Computed properties of KRb5Br6 (Cm)

KRb5Br6 was modelled from RbCl (R3m) by replacing Cl by Br, then replacing 16.7% of the Rb by K in an ordered pattern.

How was it computed?
The geometry is from HSE06 (our DFT code, 420 eV cutoff) under symmetry constraints. Single-point runs followed with G0W0@PBE (VASP).

Computing times, on virtual CPUs of a shared AMD EPYC server
Method | k-points | One run
HSE06 (our DFT code) | 2×2×2 | 69 s on 1 CPU
r2SCAN (our DFT code) | 4×4×3 | 1.8 min on 1 CPU
r2SCAN+D4 (our DFT code) | 4×4×3 | 48 s on 1 CPU
DSH (VASP) | 2×2×2 | not given
G0W0@PBE (VASP) | 2×2×2 | not given
evGW@r2SCAN (VASP) | 2×2×1 | not given
One run is the wall time to compute the 12-atom cell from scratch, at fixed geometry with those k-points, plus any analysis of its bands, orbitals and charges, which differs between methods. One run of DSH (VASP) leaves out the run for its permittivity. Semilocal runs correct the energies, forces and stresses of HSE06 (our DFT code) for a coarse k-mesh, and a single run's time leaves them out.

The G0W0@PBE gap is rough, as its basis and k-mesh aren't fully converged. The formation energy's elemental references include the Br2 molecule. The HSE06 k-mesh is coarse, which can put its gap about 0.05 eV off.

Where are the atoms?
data_KRb5Br6
_symmetry_space_group_name_H-M 'Cm'
_symmetry_Int_Tables_number 8
_cell_length_a 8.29
_cell_length_b 14.358
_cell_length_c 8.821
_cell_angle_alpha 90
_cell_angle_beta 108.28
_cell_angle_gamma 90
loop_
_atom_site_label
_atom_site_fract_x
_atom_site_fract_y
_atom_site_fract_z
Br1 0.5914 0 0.7522
Br2 0.0803 0.163 0.752
Br3 0.4175 0.3364 0.2398
Br4 0.4049 0 0.2399
K1 0.9994 0 0.9982
Rb1 0.4995 0.1665 0.9982
Rb2 0.3318 0.1671 0.4941
Rb3 0.8293 0 0.4907

What does the calculation predict?
Method | Band gap (eV) | Formation energy (eV/atom) | Volume per atom (Å³) | Bulk modulus (GPa)
HSE06 | 5.25 | −1.907 | 41.54 | 13
G0W0@PBE | 6.51 | n/a | n/a | n/a

In HSE06 the gap is direct in this ordered cell. evGW@r2SCAN tends to overestimate gaps. The self-consistent evGW@r2SCAN in the program VASP gives a band gap of 7.39 eV. Local-orbital LDA in the program SIESTA disagrees on the volume per atom, giving 36.48 Å³. The machine-learned potential PET-OMAD-S+D3(BJ) disagrees on the volume per atom, giving 36.80 Å³.

What is known of its stability?
At 0 K, PBEsol in our DFT code finds no imaginary vibration at the zone centre.